Relaxed structures from a DFT study of Ti on Sb's site in Sb2Te3 (R-3m)

They can include metastable forms and reference structures, such as a clean host or a free molecule. Learned potentials proposed many of the starting structures, and made any amorphous part.

A periodic cell (Sb19Te30Ti, net moment 1 μB), relaxed in DD-RSH-CAM:
50
Lattice="10.7161 -3.7122 0 -4.2864 2.4748 -10.3073 0 14.8487 0" pbc="T T T"
Te -2.156 6.193 -10.274
Te 2.144 6.176 -10.291
Te 6.431 6.184 -10.29
Te 0 9.893 -10.298
Te 4.282 9.901 -10.306
Te 2.16 13.712 -10.274
Te 0.1 2.416 -10.226
Te 4.177 2.431 -10.221
Ti 2.134 1.229 -8.56
Sb 4.275 12.375 -8.357
Sb -2.109 16.088 -8.357
Sb 6.362 1.235 -8.309
Sb -0.012 4.929 -8.297
Sb 4.266 4.918 -8.292
Sb 2.152 8.645 -8.324
Sb -2.128 8.665 -8.299
Sb 6.45 8.671 -8.324
Sb 0.038 12.4 -8.337
Te 4.082 0.088 -6.806
Te 2.111 3.513 -6.829
Te 0.139 14.927 -6.818
Te 6.401 11.167 -6.662
Te -2.174 3.713 -6.615
Te 6.417 3.723 -6.609
Te -0.012 7.427 -6.611
Te 4.28 7.442 -6.629
Te -2.134 11.188 -6.617
Te 2.135 11.163 -6.635
Te 6.443 -1.228 -3.732
Te 8.594 2.466 -3.657
Te 6.453 6.166 -3.66
Te 0.017 9.869 -3.653
Te 4.291 9.885 -3.699
Te 8.607 9.91 -3.692
Te 2.161 13.597 -3.69
Te 0.034 2.494 -3.633
Te 4.315 2.496 -3.631
Te 2.148 6.17 -3.604
Sb 8.573 -2.477 -1.997
Sb 2.123 1.246 -1.984
Sb 6.43 1.25 -2.007
Sb 6.434 8.643 -2.036
Sb 0.009 12.378 -1.976
Sb 4.293 12.363 -2.033
Sb 0.012 4.991 -1.941
Sb 4.28 4.968 -1.882
Sb 8.573 4.965 -1.932
Sb 2.129 8.67 -1.931
Te -0.004 0.011 -0.023
Te 2.139 11.15 -0.011

A periodic cell (Sb19Te30Ti, charge -1, net moment 2 μB), relaxed in DD-RSH-CAM:
50
Lattice="10.7161 -3.7122 0 -4.2864 2.4748 -10.3073 0 14.8487 0" pbc="T T T"
Te 0.048 2.437 -10.273
Te 4.219 2.445 -10.253
Te -2.153 6.201 -10.303
Te 2.148 6.18 -10.299
Te -4.282 9.901 -10.305
Te 0.006 9.894 -10.3
Ti 2.129 1.224 -8.523
Sb 6.373 1.21 -8.308
Sb 0.018 4.914 -8.296
Sb 4.257 4.909 -8.288
Sb -2.127 8.654 -8.316
Sb 2.157 8.66 -8.332
Sb 6.446 8.677 -8.33
Sb 0.014 12.414 -8.322
Sb 4.29 12.407 -8.326
Sb -2.099 16.071 -8.346
Te 2.112 3.582 -6.766
Te 0.057 14.897 -6.772
Te 4.177 0.067 -6.746
Te 6.405 11.154 -6.653
Te -2.148 3.707 -6.619
Te 6.413 3.714 -6.623
Te -0.009 7.435 -6.622
Te 4.27 7.433 -6.641
Te -2.153 11.168 -6.63
Te 2.132 11.187 -6.637
Te 6.441 -1.233 -3.721
Te 0.029 2.497 -3.654
Te 8.59 2.47 -3.652
Te 6.452 6.163 -3.664
Te 0.019 9.874 -3.658
Te 4.3 9.884 -3.685
Te 8.601 9.901 -3.691
Te 2.161 13.618 -3.69
Te 4.311 2.482 -3.635
Te 2.15 6.174 -3.619
Sb 8.575 -2.465 -1.989
Sb 2.127 1.249 -1.977
Sb 6.43 1.246 -1.993
Sb 6.436 8.65 -2.027
Sb -0.001 12.382 -1.991
Sb 4.291 12.376 -2.022
Sb 0.001 4.973 -1.94
Sb 4.272 4.963 -1.89
Sb 8.565 4.957 -1.929
Sb 2.126 8.656 -1.946
Te -0.007 0.014 -0.034
Te 8.572 7.425 -0.004
Te 2.145 11.152 -0.013
Te 6.435 11.205 -0.002
